Relaxed structures: AgCl

The outermost plane of Ag on both faces of a (001) film of AgCl was replaced by Na or Rb. The film has 6 atoms in its cell. They relaxed, at the in-plane lattice that an earlier step gave it.

A (001) film of AgCl, about 8 Å thick, relaxed in PBEsol (GPAW):
6
Lattice="3.8502 0 0 0 3.8502 0 0 0 18.4448" pbc="T T F"
Cl 0 0 6.427
Ag 1.925 1.925 6.55
Ag 0 0 9.222
Cl 1.925 1.925 9.222
Ag 1.925 1.925 11.895
Cl 0 0 12.018

A (001) film of AgCl, about 8 Å thick, relaxed in BLYP (VASP):
6
Lattice="3.8502 0 0 0 3.8502 0 0 0 18.4448" pbc="T T F"
Cl 0 0 5.958
Ag 1.925 1.925 6.065
Ag 0 0 9.222
Cl 1.925 1.925 9.222
Ag 1.925 1.925 12.38
Cl 0 0 12.487

A (001) film of AgCl, about 8 Å thick, relaxed in r2SCAN (VASP):
6
Lattice="3.8502 0 0 0 3.8502 0 0 0 18.4448" pbc="T T F"
Cl 0 0 6.328
Ag 1.925 1.925 6.467
Ag 0 0 9.222
Cl 1.925 1.925 9.222
Ag 1.925 1.925 11.978
Cl 0 0 12.116

A (001) film of AgCl, about 8 Å thick, relaxed in LDA (SIESTA):
6
Lattice="3.8502 0 0 0 3.8502 0 0 0 18.4448" pbc="T T F"
Cl 0 0 6.502
Ag 1.925 1.925 6.626
Ag 0 0 9.222
Cl 1.925 1.925 9.222
Ag 1.925 1.925 11.819
Cl 0 0 11.943

A (001) film of AgCl, about 8 Å thick, with Na for the outermost Ag, relaxed in PBEsol (GPAW):
6
Lattice="3.8502 0 0 0 3.8502 0 0 0 18.5911" pbc="T T F"
Cl 0 0 6.488
Na 1.925 1.925 6.587
Ag 0 0 9.296
Cl 1.925 1.925 9.296
Na 1.925 1.925 12.004
Cl 0 0 12.103

A (001) film of AgCl, about 8 Å thick, with Na for the outermost Ag, relaxed in BLYP (VASP):
6
Lattice="3.8502 0 0 0 3.8502 0 0 0 18.5911" pbc="T T F"
Cl 0 0 6.191
Na 1.925 1.925 6.348
Ag 0 0 9.296
Cl 1.925 1.925 9.296
Na 1.925 1.925 12.243
Cl 0 0 12.4

A (001) film of AgCl, about 8 Å thick, with Na for the outermost Ag, relaxed in r2SCAN (VASP):
6
Lattice="3.8502 0 0 0 3.8502 0 0 0 18.5911" pbc="T T F"
Cl 0 0 6.445
Na 1.925 1.925 6.586
Ag 0 0 9.296
Cl 1.925 1.925 9.296
Na 1.925 1.925 12.005
Cl 0 0 12.146

A (001) film of AgCl, about 8 Å thick, with Na for the outermost Ag, relaxed in LDA (SIESTA):
6
Lattice="3.8502 0 0 0 3.8502 0 0 0 18.5911" pbc="T T F"
Cl 0 0 6.574
Na 1.925 1.925 6.662
Ag 0 0 9.296
Cl 1.925 1.925 9.296
Na 1.925 1.925 11.929
Cl 0 0 12.017

A (001) film of AgCl, about 8 Å thick, with Rb for the outermost Ag, relaxed in PBEsol (GPAW):
6
Lattice="3.8502 0 0 0 3.8502 0 0 0 18.5911" pbc="T T F"
Rb 1.925 1.925 5.541
Cl 0 0 6.582
Ag 0 0 9.296
Cl 1.925 1.925 9.296
Cl 0 0 12.009
Rb 1.925 1.925 13.05

A (001) film of AgCl, about 8 Å thick, with Rb for the outermost Ag, relaxed in r2SCAN (VASP):
6
Lattice="3.8502 0 0 0 3.8502 0 0 0 18.5911" pbc="T T F"
Rb 1.925 1.925 5.342
Cl 0 0 6.474
Ag 0 0 9.296
Cl 1.925 1.925 9.296
Cl 0 0 12.117
Rb 1.925 1.925 13.249

A (001) film of AgCl, about 8 Å thick, with Rb for the outermost Ag, relaxed in LDA (SIESTA):
6
Lattice="3.8502 0 0 0 3.8502 0 0 0 18.5911" pbc="T T F"
Rb 1.925 1.925 5.826
Cl 0 0 6.684
Ag 0 0 9.296
Cl 1.925 1.925 9.296
Cl 0 0 11.907
Rb 1.925 1.925 12.765
